Relaxed structures: LaSi2TaO8

In LaSi2TaO8, every Si atom was replaced by Ti or Ge. Each began in the structure of LaSi2TaO8, and the atoms and the lattice relaxed within its symmetry.

LaSi2TaO8 (I-4m2), relaxed in PBE (VASP):
{"group": "I-4m2", "cell": {"a": 6.932, "c": 6.031}, "sites": [["La", "2c", 0, 0.5, 0.25], ["O", "8i", 0, 0.1661, 0.306], ["O", "8i", 0, 0.3028, 0.9086], ["Si", "2b", 0, 0, 0.5], ["Si", "2d", 0, 0.5, 0.75], ["Ta", "2a", 0, 0, 0]]}

LaSi2TaO8 (I-4m2), relaxed in revPBE (SIESTA):
{"group": "I-4m2", "cell": {"a": 6.963, "c": 6.054}, "sites": [["La", "2c", 0, 0.5, 0.25], ["O", "8i", 0, 0.1658, 0.3051], ["O", "8i", 0, 0.3033, 0.9098], ["Si", "2b", 0, 0, 0.5], ["Si", "2d", 0, 0.5, 0.75], ["Ta", "2a", 0, 0, 0]]}

LaTi2TaO8 (I-4m2), relaxed in PBE (VASP):
{"group": "I-4m2", "cell": {"a": 7.094, "c": 6.39}, "sites": [["La", "2c", 0, 0.5, 0.25], ["O", "8i", 0, 0.1711, 0.2875], ["O", "8i", 0, 0.2902, 0.9181], ["Ta", "2a", 0, 0, 0], ["Ti", "2b", 0, 0, 0.5], ["Ti", "2d", 0, 0.5, 0.75]]}

LaTi2TaO8 (I-4m2), relaxed in revPBE (SIESTA):
{"group": "I-4m2", "cell": {"a": 7.124, "c": 6.424}, "sites": [["La", "2c", 0, 0.5, 0.25], ["O", "8i", 0, 0.1703, 0.2873], ["O", "8i", 0, 0.291, 0.9187], ["Ta", "2a", 0, 0, 0], ["Ti", "2b", 0, 0, 0.5], ["Ti", "2d", 0, 0.5, 0.75]]}

LaGe2TaO8 (I-4m2), relaxed in PBE (VASP):
{"group": "I-4m2", "cell": {"a": 7.045, "c": 6.288}, "sites": [["Ge", "2b", 0, 0, 0.5], ["Ge", "2d", 0, 0.5, 0.75], ["La", "2c", 0, 0.5, 0.25], ["O", "8i", 0, 0.1685, 0.2909], ["O", "8i", 0, 0.2971, 0.9223], ["Ta", "2a", 0, 0, 0]]}

LaGe2TaO8 (I-4m2), relaxed in revPBE (SIESTA):
{"group": "I-4m2", "cell": {"a": 7.092, "c": 6.35}, "sites": [["Ge", "2b", 0, 0, 0.5], ["Ge", "2d", 0, 0.5, 0.75], ["La", "2c", 0, 0.5, 0.25], ["O", "8i", 0, 0.168, 0.2881], ["O", "8i", 0, 0.2977, 0.9256], ["Ta", "2a", 0, 0, 0]]}

LaGe2TaO8 (I-4m2), held on the lattice of LaSi2TaO8, relaxed in PBE (VASP):
{"group": "I-4m2", "cell": {"a": 6.932, "c": 6.031}, "sites": [["Ge", "2b", 0, 0, 0.5], ["Ge", "2d", 0, 0.5, 0.75], ["La", "2c", 0, 0.5, 0.25], ["O", "8i", 0, 0.1718, 0.2919], ["O", "8i", 0, 0.2935, 0.9185], ["Ta", "2a", 0, 0, 0]]}

LaGe2TaO8 (I-4m2), held on the lattice of LaSi2TaO8, relaxed in revPBE (SIESTA):
{"group": "I-4m2", "cell": {"a": 6.963, "c": 6.054}, "sites": [["Ge", "2b", 0, 0, 0.5], ["Ge", "2d", 0, 0.5, 0.75], ["La", "2c", 0, 0.5, 0.25], ["O", "8i", 0, 0.1717, 0.2894], ["O", "8i", 0, 0.2938, 0.9214], ["Ta", "2a", 0, 0, 0]]}
